Relaxed structures: ScAl3

In ScAl3, every Al atom was replaced by Mg, Ga, Pd or In. Each began in the structure of ScAl3, and the atoms and the lattice relaxed within its symmetry.

ScAl3 (Pm-3m), relaxed in r2SCAN+SOC (VASP):
{"group": "Pm-3m", "cell": {"a": 4.086}, "sites": [["Al", "3c", 0, 0.5, 0.5], ["Sc", "1a", 0, 0, 0]]}

ScMg3 (Pm-3m), relaxed in PBE (GPAW):
{"group": "Pm-3m", "cell": {"a": 4.511}, "sites": [["Mg", "3c", 0, 0.5, 0.5], ["Sc", "1a", 0, 0, 0]]}

ScIn3 (Pm-3m), relaxed in r2SCAN+SOC (VASP):
{"group": "Pm-3m", "cell": {"a": 4.495}, "sites": [["In", "3c", 0, 0.5, 0.5], ["Sc", "1a", 0, 0, 0]]}

ScPd3 (Pm-3m), held on the lattice of ScAl3, relaxed in PBEsol (VASP):
{"group": "Pm-3m", "cell": {"a": 4.074}, "sites": [["Pd", "3c", 0, 0.5, 0.5], ["Sc", "1a", 0, 0, 0]]}

ScPd3 (Pm-3m), held on the lattice of ScAl3, relaxed in PBE (GPAW):
{"group": "Pm-3m", "cell": {"a": 4.106}, "sites": [["Pd", "3c", 0, 0.5, 0.5], ["Sc", "1a", 0, 0, 0]]}
